Relaxed structures: PtCu3Al

In PtCu3Al, every Cu atom was replaced by Co or Rh. Each began in the structure of PtCu3Al, and the atoms and the lattice relaxed within its symmetry.

PtCu3Al (Imm2), relaxed in PBEsol (our DFT code):
{"group": "Imm2", "cell": {"a": 2.749, "b": 3.415, "c": 13.433}, "sites": [["Al", "2a", 0, 0, 0.0023], ["Cu", "2a", 0, 0, 0.1992], ["Cu", "2a", 0, 0, 0.6055], ["Cu", "2a", 0, 0, 0.7898], ["Pt", "2a", 0, 0, 0.4032]]}

PtCu3Al (Imm2), relaxed in vdW-DF-cx (VASP):
{"group": "Imm2", "cell": {"a": 2.761, "b": 3.426, "c": 13.486}, "sites": [["Al", "2a", 0, 0, 0.0021], ["Cu", "2a", 0, 0, 0.1992], ["Cu", "2a", 0, 0, 0.6054], ["Cu", "2a", 0, 0, 0.7899], ["Pt", "2a", 0, 0, 0.4033]]}

PtCu3Al (Imm2), relaxed in optPBE-vdW (VASP):
{"group": "Imm2", "cell": {"a": 2.802, "b": 3.484, "c": 13.689}, "sites": [["Al", "2a", 0, 0, 0.0011], ["Cu", "2a", 0, 0, 0.1986], ["Cu", "2a", 0, 0, 0.6052], ["Cu", "2a", 0, 0, 0.7901], ["Pt", "2a", 0, 0, 0.405]]}

PtCu3Al (Imm2), relaxed in HISS (our DFT code):
{"group": "Imm2", "cell": {"a": 2.769, "b": 3.436, "c": 13.623}, "sites": [["Al", "2a", 0, 0, 0.9993], ["Cu", "2a", 0, 0, 0.1995], ["Cu", "2a", 0, 0, 0.6043], ["Cu", "2a", 0, 0, 0.7914], ["Pt", "2a", 0, 0, 0.4055]]}

PtCo3Al (Imm2), spin-polarized, relaxed in optPBE-vdW (VASP):
{"group": "Imm2", "cell": {"a": 2.736, "b": 3.356, "c": 13.645}, "sites": [["Al", "2a", 0, 0, 0.0083], ["Co", "2a", 0, 0, 0.2014], ["Co", "2a", 0, 0, 0.6073], ["Co", "2a", 0, 0, 0.782], ["Pt", "2a", 0, 0, 0.4009]]}

PtRh3Al (Imm2), relaxed in vdW-DF-cx (VASP):
{"group": "Imm2", "cell": {"a": 2.745, "b": 3.72, "c": 13.627}, "sites": [["Al", "2a", 0, 0, 0.0029], ["Pt", "2a", 0, 0, 0.4027], ["Rh", "2a", 0, 0, 0.2009], ["Rh", "2a", 0, 0, 0.5998], ["Rh", "2a", 0, 0, 0.7937]]}

PtRh3Al (Imm2), relaxed in optPBE-vdW (VASP):
{"group": "Imm2", "cell": {"a": 2.787, "b": 3.758, "c": 13.833}, "sites": [["Al", "2a", 0, 0, 0.0031], ["Pt", "2a", 0, 0, 0.4036], ["Rh", "2a", 0, 0, 0.2008], ["Rh", "2a", 0, 0, 0.5992], ["Rh", "2a", 0, 0, 0.7933]]}

PtRh3Al (Imm2), relaxed in r2SCAN (our DFT code):
{"group": "Imm2", "cell": {"a": 2.754, "b": 3.72, "c": 13.677}, "sites": [["Al", "2a", 0, 0, 0.0029], ["Pt", "2a", 0, 0, 0.4032], ["Rh", "2a", 0, 0, 0.201], ["Rh", "2a", 0, 0, 0.5995], ["Rh", "2a", 0, 0, 0.7934]]}

PtRh3Al (Imm2), relaxed in HSE06 (our DFT code):
{"group": "Imm2", "cell": {"a": 2.765, "b": 3.681, "c": 13.621}, "sites": [["Al", "2a", 0, 0, 0.0041], ["Pt", "2a", 0, 0, 0.4026], ["Rh", "2a", 0, 0, 0.2018], ["Rh", "2a", 0, 0, 0.5994], ["Rh", "2a", 0, 0, 0.7922]]}

PtRh3Al (Imm2), relaxed in HISS (our DFT code):
{"group": "Imm2", "cell": {"a": 2.787, "b": 3.634, "c": 13.603}, "sites": [["Al", "2a", 0, 0, 0.0045], ["Pt", "2a", 0, 0, 0.4025], ["Rh", "2a", 0, 0, 0.2027], ["Rh", "2a", 0, 0, 0.5992], ["Rh", "2a", 0, 0, 0.7911]]}

PtCo3Al (Imm2), held on the lattice of PtCu3Al, spin-polarized, relaxed in PBEsol (our DFT code):
{"group": "Imm2", "cell": {"a": 2.749, "b": 3.415, "c": 13.433}, "sites": [["Al", "2a", 0, 0, 0.007], ["Co", "2a", 0, 0, 0.2017], ["Co", "2a", 0, 0, 0.6086], ["Co", "2a", 0, 0, 0.7827], ["Pt", "2a", 0, 0, 0.4]]}

PtCo3Al (Imm2), held on the lattice of PtCu3Al, spin-polarized, relaxed in optPBE-vdW (VASP):
{"group": "Imm2", "cell": {"a": 2.802, "b": 3.485, "c": 13.69}, "sites": [["Al", "2a", 0, 0, 0.0065], ["Co", "2a", 0, 0, 0.2014], ["Co", "2a", 0, 0, 0.6085], ["Co", "2a", 0, 0, 0.7818], ["Pt", "2a", 0, 0, 0.4017]]}

PtCo3Al (Imm2), held on the lattice of PtCu3Al, spin-polarized, relaxed in r2SCAN (our DFT code):
{"group": "Imm2", "cell": {"a": 2.764, "b": 3.41, "c": 13.519}, "sites": [["Al", "2a", 0, 0, 0.0056], ["Co", "2a", 0, 0, 0.2012], ["Co", "2a", 0, 0, 0.6079], ["Co", "2a", 0, 0, 0.7838], ["Pt", "2a", 0, 0, 0.4015]]}

PtCo3Al (Imm2), held on the lattice of PtCu3Al, spin-polarized, relaxed in HSE06 (our DFT code):
{"group": "Imm2", "cell": {"a": 2.776, "b": 3.448, "c": 13.621}, "sites": [["Al", "2a", 0, 0, 0.0068], ["Co", "2a", 0, 0, 0.1963], ["Co", "2a", 0, 0, 0.6047], ["Co", "2a", 0, 0, 0.7897], ["Pt", "2a", 0, 0, 0.4027]]}

PtCo3Al (Imm2), held on the lattice of PtCu3Al, spin-polarized, relaxed in HISS (our DFT code) (doubtful):
{"group": "Imm2", "cell": {"a": 2.769, "b": 3.437, "c": 13.622}, "sites": [["Al", "2a", 0, 0, 0.0049], ["Co", "2a", 0, 0, 0.1993], ["Co", "2a", 0, 0, 0.6043], ["Co", "2a", 0, 0, 0.7891], ["Pt", "2a", 0, 0, 0.4023]]}
